Relaxed structures: MoVS4

The amount of As in MoVS4 was varied, by putting it in place of one S atom (next to 3 V) in cells of 24 and 6 atoms. In each cell the atoms and the lattice relaxed.

As substituting for S (next to 3 V) in MoVS4 (P-6m2), 6.25% As, spin-polarized, relaxed in PBE+D3(BJ) (VASP):
{"group": "P3m1", "cell": {"a": 6.293, "c": 11.78}, "sites": [["As", "1a", 0, 0, 0.1417], ["Mo", "1a", 0, 0, 0.5004], ["Mo", "3d", 0.5, 0.0001, 0.4998], ["S", "1a", 0, 0, 0.8771], ["S", "1c", "2/3", "1/3", 0.3669], ["S", "1c", "2/3", "1/3", 0.6324], ["S", "3d", 0.166, 0.3321, 0.3672], ["S", "3d", 0.1667, 0.3334, 0.6328], ["S", "3d", 0.5004, 0.0008, 0.1245], ["S", "3d", 0.5005, 0.001, 0.8725], ["V", "1c", "2/3", "1/3", 0.9993], ["V", "3d", 0.1684, 0.3369, 0.9974]]}

As substituting for S (next to 3 V) in MoVS4 (P-6m2), 25% As, spin-polarized, relaxed in PBE+D3(BJ) (VASP):
6
Lattice="3.0835 0 0 -1.5417 2.6704 0 0 0 12.4494" pbc="T T T"
As 0 1.78 1.711
S 1.542 0.89 4.714
Mo 0 1.78 6.306
S 1.542 0.89 7.892
S 0 1.78 10.753
V 1.542 0.89 12.196
